TaNb3S5Te3 (P3m1)

TaNb3S5Te3 was derived from TaW3S5Te3 (P3m1; itself made from WS2 by substitution) by replacing W by Nb.

r2SCAN+D3(BJ): meta-GGA DFT (VASP), gave the structure
HSE06+D3(BJ): hybrid DFT (VASP), at the r2SCAN+D3(BJ) geometry
rev-vdW-DF2: plane-wave DFT (VASP), relaxed for itself

Computing times, on virtual CPUs of a shared Intel Xeon server
Method | k-points | One run
r2SCAN+D3(BJ) (VASP) | 12×12×1 | 5.3 min on 2 CPUs
rev-vdW-DF2 (VASP) | 12×12×1 | 3.4 min on 8 CPUs
SCAN+rVV10 (VASP) | 12×12×1 | 3.7 min on 8 CPUs
HSE06+D3(BJ) (VASP) | 12×12×1 | 82 min on 16 CPUs
One run is the wall time to compute the 12-atom cell from scratch, at fixed geometry with those k-points, plus any analysis of its bands, orbitals and charges, which differs between methods. HSE06+D3(BJ) (VASP) takes its exact exchange from every second k-point along each axis.

The formation energy's elemental references include the S8 molecule. HSE06+D3(BJ) tends to make a metal's bands too wide and its moments too large, so a GGA is often nearer to measurement. The density of states is a broadened average over interpolated bands, and can be 20% or more from the value at the Fermi level itself.

The crystal is trigonal (P3m1). Its primitive cell in POSCAR format:
TaNb3S5Te3
1.0
-1.7299 2.9963 0
-1.7299 -2.9963 0
0 0 25.5246
S Te Ta Nb
5 3 1 3
Direct
0.6667 0.3333 0.3141
0.6667 0.3333 0.4323
0 0 0.1995
0.6667 0.3333 0.7989
0 0 0.6911
0 0 0.0672
0 0 0.5589
0.6667 0.3333 0.9308
0 0 0.3729
0.6667 0.3333 0.1442
0.6667 0.3333 0.6362
0 0 0.8538

Method | Formation energy (eV/atom) | Volume per atom (Å³) | Density of states within 0.4 eV of E_F (states/eV per atom)
r2SCAN+D3(BJ) | −0.958 | 22.05 | 0.66
HSE06+D3(BJ) | n/a | n/a | 0.56
rev-vdW-DF2 | −0.894 | 21.91 | 0.72

It has no band gap in r2SCAN+D3(BJ). It has none in HSE06+D3(BJ) either.